Monoclinic HfTi2VN4 from first principles

HfTi2VN4 was built from HfTi2NbN4 (P2/m; itself made from TiN by substitution) by replacing Nb by V.

PBE: plane-wave DFT (GPAW), gave the structure
PET-OMat-S: machine-learned potential, relaxed for itself
LDA: plane-wave DFT (VASP), at the PBE geometry

Computing times, on virtual CPUs of a shared server
Method | k-points | One run
PBE (GPAW) | 7×12×7 | 9.2 min on 8 CPUs
LDA (VASP) | 7×12×7 | not given
PET-OMat-S | n/a | under 1 s on 1 CPU
One run is the wall time to compute the 8-atom cell from scratch, at fixed geometry with those k-points, plus any analysis of its bands, orbitals and charges, which differs between methods.

The density of states is a broadened average over interpolated bands, and can be 20% or more from the value at the Fermi level itself. The spins were started parallel, and another order may lie lower.

The crystal is monoclinic (P2/m). Its primitive cell in extended XYZ format, in Å:
8
Lattice="-1.7692 0 5.0061 0 -3.0657 0 5.2596 0 -0.0162" pbc="T T T"
N -0.033 0 3.704
N 3.524 0 1.286
N 0.844 -1.533 1.275
N 2.647 -1.533 3.715
Ti 1.745 0 2.495
Ti -0.885 -1.533 2.503
V 0 0 0
Hf 2.63 -1.533 -0.008

Property | Method and value
Formation energy (eV/atom) | PBE gives −1.478, PET-OMat-S gives −1.575
Spin moment per atom (μB) | PBE gives 0.11, LDA gives 0.00
Volume per atom (Å³) | PBE gives 10.08, PET-OMat-S gives 10.01
Bulk modulus (GPa) | PET-OMat-S gives 259
Density of states at E_F (states/eV per atom) | PBE gives 0.43, LDA gives 0.53

It has no band gap in PBE, and the states at the Fermi level are mainly Ti d and V d.

At 0 K, PET-OMat-S finds it unstable, with imaginary vibration at the zone centre (down to 65i cm⁻¹).